Relaxed structures from a DFT study of Gd on Al's site in AlN (P63mc)

They can include metastable forms and reference structures, such as a clean host or a free molecule. Learned potentials proposed many of the starting structures, and made any amorphous part.

A periodic cell (Al31GdN32, charge -2, net moment 2 μB), relaxed in DD-RSH-CAM:
64
Lattice="7.7677 2.6908 -4.9791 -1.5535 8.0724 -4.9791 7.7677 2.6908 4.9791" pbc="T T T"
N 4.643 9.86 -8.034
N 7.772 9.856 -8.047
Al 6.202 8.985 -7.463
Al 3.111 8.951 -7.441
N 7.76 6.691 -5.657
N 3.178 8.963 -5.555
N 6.185 9.042 -5.575
N 9.37 9.004 -5.566
N 10.845 11.568 -5.559
N 4.652 6.271 -5.517
Gd 7.734 4.464 -5.292
Al 3.097 7.173 -4.973
Al 9.325 7.238 -4.961
Al 6.189 7.264 -4.962
Al 7.782 9.842 -4.997
Al 4.667 9.897 -4.957
Al 10.883 9.841 -4.939
Al 12.347 12.495 -4.948
N 1.544 4.488 -3.087
N 10.879 4.472 -3.06
N 3.092 7.178 -3.082
N 6.19 7.209 -3.055
N 9.314 7.167 -3.068
N 12.383 7.17 -3.107
N 7.794 9.803 -3.123
N 4.643 9.864 -3.089
N 13.931 9.91 -3.117
N 4.617 4.486 -3.045
N 10.893 9.841 -3.037
N 7.744 4.479 -2.869
Al 3.066 3.563 -2.48
Al 6.191 3.589 -2.461
Al 9.306 3.587 -2.46
Al 1.556 6.267 -2.472
Al 4.647 6.284 -2.494
Al 7.745 6.278 -2.472
Al 10.861 6.265 -2.479
Al 9.333 8.946 -2.467
Al 3.113 8.966 -2.466
Al 6.206 9.032 -2.465
Al 12.481 8.923 -2.441
N 1.907 0.701 -0.705
N 3.079 3.566 -0.583
N 6.173 3.596 -0.558
N 9.342 3.563 -0.569
N 13.547 6.043 -0.631
N 4.647 6.271 -0.597
N 7.721 6.308 -0.573
N 10.764 6.253 -0.592
N 9.348 8.902 -0.577
N 6.202 8.989 -0.567
Al 3.183 1.762 0.016
Al 4.633 4.484 0.004
Al 7.77 4.487 -0.023
Al 10.888 4.471 -0.007
Al 9.276 7.145 0.018
Al 12.302 7.139 0.032
Al 6.18 7.188 -0.005
Al 7.819 9.819 0.004
N 7.827 4.497 1.872
N 10.909 4.479 1.875
Al 9.371 3.517 2.441
Al 6.187 3.6 2.534
Al 7.704 6.327 2.478
